Magnetic moments of MnNiO3 (R-3)

The starting structure is Materials Project mp-19331.

VASP relaxed the atoms and the lattice in PBE+U, with PBE PAW potentials (O, Mn_pv, Ni_pv), a 520 eV cutoff, Gaussian smearing of 0.05 eV, U = 3.9 eV on Mn d, U = 6.2 eV on Ni d and 6×6×6 k-points along the computed cell's own vectors. r2SCAN was run once at that geometry, with no U, from the same starting spins. The spins are collinear and spin–orbit coupling is left out, so no moment has an orbital part. An atom's moment is the part within a sphere round it, so the atoms' moments needn't add up to the cell's. In a test, such moments on V to Ni lay typically 0.2 to 0.4 μB from measured ordered moments. In a test, a search of spin orders like the one below ended with antiparallel spins for three in four known antiferromagnets, and with parallel ones for seven in eight ferromagnets.

Computing times, on virtual CPUs of a shared server
Method | k-points | Work | Runs | Total CPU time
PBE+U (VASP) | 6×6×6 | 1 cell of 10 atoms, relaxed | 12 | 55 min
r2SCAN (VASP) | 6×6×6 | 1 cell of 10 atoms, fixed geometry | 1 | 11 min
A total includes any relaxation, mostly from another method's geometry, and further runs for band edges, spin states, other properties or references, whose cells and meshes can differ.

The PBE+U formation energy is against the pure elements, each relaxed by the same method but with no U on Mn or Ni. It includes the fitted corrections of Wang et al. (2021) that the Materials Project uses: −0.687 eV for each O, −1.668 eV for each Mn and −2.541 eV for each Ni. In a test on known compounds, such values lay typically 0.05 eV per atom from measured enthalpies, and over 0.18 in one case of ten. It doesn't show whether the crystal is stable against other compounds.

The crystal is trigonal, R-3 (No. 148, hexagonal axes), with a = 4.978 Å, c = 13.767 Å. These and the sites are of the conventional cell, and the computed one has 10 atoms.

Element | Site | Position | Spin moment in PBE+U (μB) | Spin moment in r2SCAN (μB)
O | 18f | 0.3142, 0.0196, 0.2448 | −0.10 | −0.09
Mn | 6c | 0, 0, 0.1572 | 3.05 | 2.84
Ni | 6c | 0, 0, 0.3570 | −1.76 | −1.62

Net spin moment of the 10-atom cell: PBE+U gives 2.00 μB, r2SCAN gives 2.00 μB
Formation energy: PBE+U gives −1.633 eV/atom
Volume: PBE+U gives 9.85 Å³ per atom

In PBE+U the state given has antiparallel spins that don't cancel, and a gap at the computed k-points. Its spins started with sizes of 5 μB on Mn and 1 μB on Ni. The crystal was first relaxed from a start with parallel spins, and two other patterns of signs were then tried at that geometry. The lower lay 22 meV per atom of Mn or Ni below the first state, so it was relaxed in its turn and is the one given. The first had parallel spins, with a net moment of 10.00 μB for this cell. An order that wasn't tried may lie lower. The relaxation kept the symmetry of the atoms and their starting spins. Any distortions of under 0.02 Å were then averaged out.

The measured lattice constant a is 4.921 Å (Saikova et al., 2024; on nanostructures), while PBE+U gives 4.978 Å. The measured lattice constant c is 13.658 Å (Saikova et al., 2024; on nanostructures), while PBE+U gives 13.767 Å.